Relaxed structures: Sr3Mg2

In Sr3Mg2, one Sr atom in 18 (4-fold site) was replaced by Ca, Zr or Ba. All runs used one cell of 30 atoms, in which the atoms and the lattice relaxed.

Sr3Mg2 (P4/mbm), relaxed in r2SCAN (doubtful: the k-mesh, or the interpolation on it, may be too coarse):
{"group": "P4/mbm", "cell": {"a": 9.211, "c": 5.036}, "sites": [["Mg", "4g", 0.1207, 0.3793, 0], ["Sr", "2a", 0, 0, 0], ["Sr", "4h", 0.1693, 0.6693, 0.5]]}

Sr3Mg2 (P4/mbm), relaxed in PBEsol (doubtful: the k-mesh, or the interpolation on it, may be too coarse):
{"group": "P4/mbm", "cell": {"a": 9.09, "c": 4.908}, "sites": [["Mg", "4g", 0.1222, 0.3778, 0], ["Sr", "2a", 0, 0, 0], ["Sr", "4h", 0.1689, 0.6689, 0.5]]}

Sr3Mg2 (P4/mbm), relaxed in HSEsol (doubtful: the k-mesh, or the interpolation on it, may be too coarse):
{"group": "P4/mbm", "cell": {"a": 9.123, "c": 5.028}, "sites": [["Mg", "4g", 0.1216, 0.3784, 0], ["Sr", "2a", 0, 0, 0], ["Sr", "4h", 0.1689, 0.6689, 0.5]]}

Sr3Mg2 (P4/mbm), relaxed in HSE06 (doubtful: the k-mesh, or the interpolation on it, may be too coarse):
{"group": "P4/mbm", "cell": {"a": 9.202, "c": 5.096}, "sites": [["Mg", "4g", 0.1211, 0.3789, 0], ["Sr", "2a", 0, 0, 0], ["Sr", "4h", 0.1692, 0.6692, 0.5]]}

Ca substituting for Sr (4-fold site) in Sr3Mg2 (P4/mbm), 1 in 18, relaxed in r2SCAN (doubtful: the k-mesh, or the interpolation on it, may be too coarse):
{"group": "P4/m", "cell": {"a": 9.186, "c": 15.035}, "sites": [["Ca", "1a", 0, 0, 0], ["Mg", "4j", 0.1188, 0.3737, 0], ["Mg", "8l", 0.121, 0.3797, 0.3323], ["Sr", "1c", 0.5, 0.5, 0], ["Sr", "2g", 0, 0, 0.3347], ["Sr", "2h", 0.5, 0.5, 0.3293], ["Sr", "4k", 0.1707, 0.6682, 0.5], ["Sr", "8l", 0.1663, 0.6727, 0.1647]]}

Ca substituting for Sr (4-fold site) in Sr3Mg2 (P4/mbm), 1 in 18, relaxed in PBEsol (doubtful: the k-mesh, or the interpolation on it, may be too coarse):
{"group": "P4/m", "cell": {"a": 9.061, "c": 14.696}, "sites": [["Ca", "1a", 0, 0, 0], ["Mg", "4j", 0.1203, 0.3731, 0], ["Mg", "8l", 0.1223, 0.3783, 0.3324], ["Sr", "1c", 0.5, 0.5, 0], ["Sr", "2g", 0, 0, 0.3353], ["Sr", "2h", 0.5, 0.5, 0.329], ["Sr", "4k", 0.1706, 0.6675, 0.5], ["Sr", "8l", 0.1657, 0.6726, 0.1649]]}

Ca substituting for Sr (4-fold site) in Sr3Mg2 (P4/mbm), 1 in 18, relaxed in HSE06 (doubtful: the k-mesh, or the interpolation on it, may be too coarse):
{"group": "P4/m", "cell": {"a": 9.172, "c": 15.258}, "sites": [["Ca", "1a", 0, 0, 0], ["Mg", "4j", 0.1192, 0.3736, 0], ["Mg", "8l", 0.1212, 0.3794, 0.3322], ["Sr", "1c", 0.5, 0.5, 0], ["Sr", "2g", 0, 0, 0.3353], ["Sr", "2h", 0.5, 0.5, 0.3289], ["Sr", "4k", 0.1711, 0.6677, 0.5], ["Sr", "8l", 0.1661, 0.673, 0.1645]]}

Zr substituting for Sr (4-fold site) in Sr3Mg2 (P4/mbm), 1 in 18, relaxed in r2SCAN (doubtful: the k-mesh, or the interpolation on it, may be too coarse):
{"group": "P4/m", "cell": {"a": 8.915, "c": 15.611}, "sites": [["Mg", "4j", 0.1053, 0.3495, 0], ["Mg", "8l", 0.1206, 0.3815, 0.3309], ["Sr", "1c", 0.5, 0.5, 0], ["Sr", "2g", 0, 0, 0.3391], ["Sr", "2h", 0.5, 0.5, 0.319], ["Sr", "4k", 0.1769, 0.6659, 0.5], ["Sr", "8l", 0.1609, 0.6848, 0.1611], ["Zr", "1a", 0, 0, 0]]}

Zr substituting for Sr (4-fold site) in Sr3Mg2 (P4/mbm), 1 in 18, relaxed in PBEsol (doubtful: the k-mesh, or the interpolation on it, may be too coarse):
{"group": "P4/m", "cell": {"a": 8.776, "c": 15.316}, "sites": [["Mg", "4j", 0.1085, 0.351, 0], ["Mg", "8l", 0.1223, 0.3797, 0.3311], ["Sr", "1c", 0.5, 0.5, 0], ["Sr", "2g", 0, 0, 0.3433], ["Sr", "2h", 0.5, 0.5, 0.3163], ["Sr", "4k", 0.1786, 0.6633, 0.5], ["Sr", "8l", 0.1583, 0.6874, 0.1612], ["Zr", "1a", 0, 0, 0]]}

Zr substituting for Sr (4-fold site) in Sr3Mg2 (P4/mbm), 1 in 18, relaxed in HSE06 (doubtful: the k-mesh, or the interpolation on it, may be too coarse):
{"group": "P4/m", "cell": {"a": 8.93, "c": 15.702}, "sites": [["Mg", "4j", 0.1034, 0.3467, 0], ["Mg", "8l", 0.1208, 0.3813, 0.3306], ["Sr", "1c", 0.5, 0.5, 0], ["Sr", "2g", 0, 0, 0.3393], ["Sr", "2h", 0.5, 0.5, 0.3187], ["Sr", "4k", 0.1771, 0.6658, 0.5], ["Sr", "8l", 0.1604, 0.6861, 0.1607], ["Zr", "1a", 0, 0, 0]]}

Ba substituting for Sr (4-fold site) in Sr3Mg2 (P4/mbm), 1 in 18, relaxed in r2SCAN (doubtful: the k-mesh, or the interpolation on it, may be too coarse):
{"group": "P4/m", "cell": {"a": 9.229, "c": 15.144}, "sites": [["Ba", "1a", 0, 0, 0], ["Mg", "4j", 0.1225, 0.3837, 0], ["Mg", "8l", 0.1206, 0.3786, 0.3344], ["Sr", "1c", 0.5, 0.5, 0], ["Sr", "2g", 0, 0, 0.3344], ["Sr", "2h", 0.5, 0.5, 0.3358], ["Sr", "4k", 0.169, 0.669, 0.5], ["Sr", "8l", 0.1709, 0.667, 0.1685]]}

Ba substituting for Sr (4-fold site) in Sr3Mg2 (P4/mbm), 1 in 18, relaxed in PBEsol (doubtful: the k-mesh, or the interpolation on it, may be too coarse):
{"group": "P4/m", "cell": {"a": 9.127, "c": 14.685}, "sites": [["Ba", "1a", 0, 0, 0], ["Mg", "4j", 0.1234, 0.3807, 0], ["Mg", "8l", 0.1222, 0.3771, 0.3342], ["Sr", "1c", 0.5, 0.5, 0], ["Sr", "2g", 0, 0, 0.3339], ["Sr", "2h", 0.5, 0.5, 0.3354], ["Sr", "4k", 0.1684, 0.6685, 0.5], ["Sr", "8l", 0.1702, 0.6666, 0.1682]]}

Ba substituting for Sr (4-fold site) in Sr3Mg2 (P4/mbm), 1 in 18, relaxed in HSEsol (doubtful: the k-mesh, or the interpolation on it, may be too coarse):
{"group": "P4/m", "cell": {"a": 9.133, "c": 15.145}, "sites": [["Ba", "1a", 0, 0, 0], ["Mg", "4j", 0.1229, 0.3821, 0], ["Mg", "8l", 0.1216, 0.3778, 0.3346], ["Sr", "1c", 0.5, 0.5, 0], ["Sr", "2g", 0, 0, 0.3336], ["Sr", "2h", 0.5, 0.5, 0.3365], ["Sr", "4k", 0.1681, 0.6693, 0.5], ["Sr", "8l", 0.1708, 0.6665, 0.1684]]}

Ba substituting for Sr (4-fold site) in Sr3Mg2 (P4/mbm), 1 in 18, relaxed in HSE06 (doubtful: the k-mesh, or the interpolation on it, may be too coarse):
{"group": "P4/m", "cell": {"a": 9.212, "c": 15.36}, "sites": [["Ba", "1a", 0, 0, 0], ["Mg", "4j", 0.1224, 0.3829, 0], ["Mg", "8l", 0.121, 0.3784, 0.3346], ["Sr", "1c", 0.5, 0.5, 0], ["Sr", "2g", 0, 0, 0.3333], ["Sr", "2h", 0.5, 0.5, 0.3367], ["Sr", "4k", 0.1683, 0.6698, 0.5], ["Sr", "8l", 0.1713, 0.6666, 0.1685]]}
